Computed properties of As2Te2O (R3m)

This crystal was built from Bi2Te2S (R3m; itself made from Bi2Te3 by substitution) by replacing Bi by As, then replacing S by O.

Structure relaxed by PBE+D3(BJ) in the program VASP. Relaxed separately: the machine-learned potential SevenNet-l3i5+D3(BJ).

Computing times, on virtual CPUs of a shared server
Method | k-points | Work | Runs | Total CPU time
PBE+D3(BJ) (VASP) | 7×7×7 | 4 cells of 5 atoms, relaxed, some with phonons and elastic constants | 127 | 1.9 h
mBJ (VASP) | 7×7×7 | 4 cells of 5 atoms, fixed geometry | 6 | 82 min
SevenNet-l3i5+D3(BJ) | n/a | 4 cells of 5 atoms, relaxed, with phonons | 114 | 1.4 min
This crystal was computed as one of a series. A total includes any relaxation, mostly from another method's geometry, and further runs for band edges, spin states, other properties or references, whose cells and meshes can differ.

A machine-learned potential finds that this structure, once disturbed, distorts and gains at least 172 meV per atom.

The crystal is trigonal (R3m). Its primitive cell in POSCAR format:
As2Te2O
1.0
-3.7929 0 0
1.8964 -3.2847 0
1.8964 1.0949 8.5071
O Te As
1 2 2
Direct
0.5905 0.7953 0.3858
0.3727 0.1863 0.559
0.0372 0.0186 0.0558
0.8341 0.417 0.2511
0.1655 0.5828 0.7483

At 0 K, PBE+D3(BJ) finds it unstable, with imaginary vibration at the zone centre (down to 129i cm⁻¹).

Formation energy (eV/atom): PBE+D3(BJ) gives −0.110, SevenNet-l3i5+D3(BJ) gives −0.052
Volume per atom (Å³): PBE+D3(BJ) gives 21.20, SevenNet-l3i5+D3(BJ) gives 20.63
Highest TO phonon at Γ (cm⁻¹): PBE+D3(BJ) gives 252, SevenNet-l3i5+D3(BJ) gives 290

It has no band gap in PBE+D3(BJ).